Orthorhombic Nd3Ni2Ga9 from first principles

The starting structure is that of Tb3Pt2Ga9 (Immm), with Tb replaced by Nd, and Pt replaced by Ni.

Method
VASP relaxed the atoms and the lattice in PBE, with PBE PAW potentials (Ni_pv, Ga_d, Nd_3), a 520 eV cutoff, Gaussian smearing of 0.1 eV and 7×7×7 k-points along the computed cell's own vectors. The spins are collinear and spin–orbit coupling is left out, so no moment has an orbital part. An atom's moment is the part within a sphere round it, so the atoms' moments needn't add up to the cell's.

Computing times, on virtual CPUs of a shared Intel Xeon server
Method | k-points | Work | Runs | Total CPU time
PBE (VASP) | 7×7×7 | 1 cell of 14 atoms, relaxed | 7 | 12 h
A total includes any relaxation, mostly from another method's geometry, and further runs for band edges, spin states, other properties or references, whose cells and meshes can differ.

The 4f electrons of Nd are frozen in the core, as in Nd³⁺, so no computed moment includes theirs. By Hund's rules the free ion has 3.27 μB, from spin and orbit together, and a crystal's field can lower that. The PBE formation energy is against the pure elements, each relaxed by the same method, and has no fitted corrections. In a test on known compounds, such values lay typically 0.05 eV per atom from measured enthalpies, and over 0.18 in one case of ten. It doesn't show whether the crystal is stable against other compounds.

Results
Net spin moment of the 14-atom cell, without the 4f electrons of Nd: PBE gives 0.00 μB
Formation energy: PBE gives −0.564 eV/atom
Volume: PBE gives 18.77 Å³ per atom

In PBE the state given has no atom with a moment of 0.1 μB or more, and no gap or one of under 0.1 eV. Its spins started with sizes of 1.5 μB on Ni. The crystal was first relaxed from a start with parallel spins, and two other patterns of signs were then tried at that geometry. Both ended with much the same moments as the first. An order that wasn't tried may lie lower. The relaxation kept the symmetry of the atoms and their starting spins. Any distortions of under 0.02 Å were then averaged out.

Structure
The crystal is orthorhombic, Immm (No. 71), with a = 4.259 Å, b = 9.970 Å, c = 12.381 Å. These and the sites are of the conventional cell, and the computed one has 14 atoms.

Element | Site | Position | Spin moment in PBE, without the 4f electrons of Nd (μB)
Ni | 4h | 0, 0.2244, 1/2 | 0.00
Ga | 2d | 0, 1/2, 0 | 0.00
Ga | 8l | 0, 0.3670, 0.3374 | 0.00
Ga | 8l | 0, 0.2779, 0.1233 | 0.00
Nd | 2a | 0, 0, 0 | 0.00
Nd | 4i | 0, 0, 0.3194 | 0.00